Relaxed structures: CeZrPd2Sb2

A uniaxial stress strained CeZrPd2Sb2 along [11-20]. Positive strain is tensile. Indices refer to the conventional cell of the ordered crystal (P-3m1). The atoms and the rest of the lattice relaxed, so that the only stress is the imposed one.

CeZrPd2Sb2 (C2/m), spin-polarized, relaxed in PBEsol:
{"group": "C2/m", "cell": {"a": 7.887, "b": 4.555, "c": 7.048, "beta": 90.02}, "sites": [["Ce", "2a", 0, 0, 0], ["Pd", "4i", 0.1664, 0.5, 0.6709], ["Sb", "4i", 0.1669, 0.5, 0.2553], ["Zr", "2c", 0, 0, 0.5]]}

CeZrPd2Sb2 (C2/m), -3% uniaxial strain along [11-20], spin-polarized, relaxed in PBEsol:
{"group": "C2/m", "cell": {"a": 7.985, "b": 4.419, "c": 7.136, "beta": 91.41}, "sites": [["Ce", "2a", 0, 0, 0], ["Pd", "4i", 0.1658, 0.5, 0.3298], ["Sb", "4i", 0.1655, 0.5, 0.7462], ["Zr", "2c", 0, 0, 0.5]]}

CeZrPd2Sb2 (C2/m), -1.5% uniaxial strain along [11-20], spin-polarized, relaxed in PBEsol:
{"group": "C2/m", "cell": {"a": 7.933, "b": 4.487, "c": 7.09, "beta": 90.64}, "sites": [["Ce", "2a", 0, 0, 0], ["Pd", "4i", 0.166, 0.5, 0.3291], ["Sb", "4i", 0.1663, 0.5, 0.7453], ["Zr", "2c", 0, 0, 0.5]]}

CeZrPd2Sb2 (C2/m), +1.5% uniaxial strain along [11-20], spin-polarized, relaxed in PBEsol:
{"group": "C2/m", "cell": {"a": 7.845, "b": 4.624, "c": 7.011, "beta": 90.63}, "sites": [["Ce", "2a", 0, 0, 0], ["Pd", "4i", 0.1667, 0.5, 0.6706], ["Sb", "4i", 0.1674, 0.5, 0.2557], ["Zr", "2c", 0, 0, 0.5]]}

CeZrPd2Sb2 (C2/m), +3% uniaxial strain along [11-20], spin-polarized, relaxed in PBEsol:
{"group": "C2/m", "cell": {"a": 7.808, "b": 4.692, "c": 6.977, "beta": 91.22}, "sites": [["Ce", "2a", 0, 0, 0], ["Pd", "4i", 0.1668, 0.5, 0.6701], ["Sb", "4i", 0.1679, 0.5, 0.2557], ["Zr", "2c", 0, 0, 0.5]]}

CeZrPd2Sb2 (C2/m), +3% uniaxial strain along [11-20], other dimensions held, spin-polarized, relaxed in PBEsol:
{"group": "C2/m", "cell": {"a": 7.887, "b": 4.692, "c": 7.048, "beta": 90.02}, "sites": [["Ce", "2a", 0, 0, 0], ["Pd", "4i", 0.1673, 0.5, 0.6684], ["Sb", "4i", 0.1676, 0.5, 0.2577], ["Zr", "2c", 0, 0, 0.5]]}
